Relaxed structures: BaWO3

In BaWO3, a fraction x of the Ba atoms was replaced by Pb. Every composition used one cell of 10 atoms with 2 of these sites, and the atoms and the lattice relaxed.

BaWO3 (Pm-3m), relaxed in MS0 (VASP):
{"group": "Pm-3m", "cell": {"a": 4.049}, "sites": [["Ba", "1a", 0, 0, 0], ["O", "3c", 0, 0.5, 0.5], ["W", "1b", 0.5, 0.5, 0.5]]}

BaPbW2O6 (Fm-3m), unstable to distortion according to a learned potential, relaxed in PBEsol (our DFT code):
{"group": "Fm-3m", "cell": {"a": 8.002}, "sites": [["Ba", "4b", 0, 0, 0.5], ["O", "24d", 0, 0.25, 0.25], ["Pb", "4a", 0, 0, 0], ["W", "8c", 0.25, 0.25, 0.25]]}

BaPbW2O6 (Fm-3m), unstable to distortion according to a learned potential, relaxed in AM05 (VASP):
{"group": "Fm-3m", "cell": {"a": 8.004}, "sites": [["Ba", "4b", 0, 0, 0.5], ["O", "24d", 0, 0.25, 0.25], ["Pb", "4a", 0, 0, 0], ["W", "8c", 0.25, 0.25, 0.25]]}

BaPbW2O6 (Fm-3m), unstable to distortion according to a learned potential, relaxed in MS0 (VASP):
{"group": "Fm-3m", "cell": {"a": 8.056}, "sites": [["Ba", "4b", 0, 0, 0.5], ["O", "24d", 0, 0.25, 0.25], ["Pb", "4a", 0, 0, 0], ["W", "8c", 0.25, 0.25, 0.25]]}

BaPbW2O6 (Fm-3m), unstable to distortion according to a learned potential, relaxed in r2SCAN+rVV10 (our DFT code):
{"group": "Fm-3m", "cell": {"a": 8.02}, "sites": [["Ba", "4b", 0, 0, 0.5], ["O", "24d", 0, 0.25, 0.25], ["Pb", "4a", 0, 0, 0], ["W", "8c", 0.25, 0.25, 0.25]]}

BaPbW2O6 (Fm-3m), unstable to distortion according to a learned potential, relaxed in HSE06 (our DFT code):
{"group": "Fm-3m", "cell": {"a": 8.013}, "sites": [["Ba", "4b", 0, 0, 0.5], ["O", "24d", 0, 0.25, 0.25], ["Pb", "4a", 0, 0, 0], ["W", "8c", 0.25, 0.25, 0.25]]}

PbWO3 (Pm-3m), relaxed in PBEsol (our DFT code):
{"group": "Pm-3m", "cell": {"a": 3.984}, "sites": [["O", "3c", 0, 0.5, 0.5], ["Pb", "1a", 0, 0, 0], ["W", "1b", 0.5, 0.5, 0.5]]}

PbWO3 (Pm-3m), relaxed in AM05 (VASP):
{"group": "Pm-3m", "cell": {"a": 3.981}, "sites": [["O", "3c", 0, 0.5, 0.5], ["Pb", "1a", 0, 0, 0], ["W", "1b", 0.5, 0.5, 0.5]]}

PbWO3 (Pm-3m), relaxed in MS0 (VASP):
{"group": "Pm-3m", "cell": {"a": 4.007}, "sites": [["O", "3c", 0, 0.5, 0.5], ["Pb", "1a", 0, 0, 0], ["W", "1b", 0.5, 0.5, 0.5]]}

PbWO3 (Pm-3m), relaxed in r2SCAN+rVV10 (our DFT code):
{"group": "Pm-3m", "cell": {"a": 3.99}, "sites": [["O", "3c", 0, 0.5, 0.5], ["Pb", "1a", 0, 0, 0], ["W", "1b", 0.5, 0.5, 0.5]]}

PbWO3 (Pm-3m), relaxed in HSE06 (our DFT code):
{"group": "Pm-3m", "cell": {"a": 3.988}, "sites": [["O", "3c", 0, 0.5, 0.5], ["Pb", "1a", 0, 0, 0], ["W", "1b", 0.5, 0.5, 0.5]]}
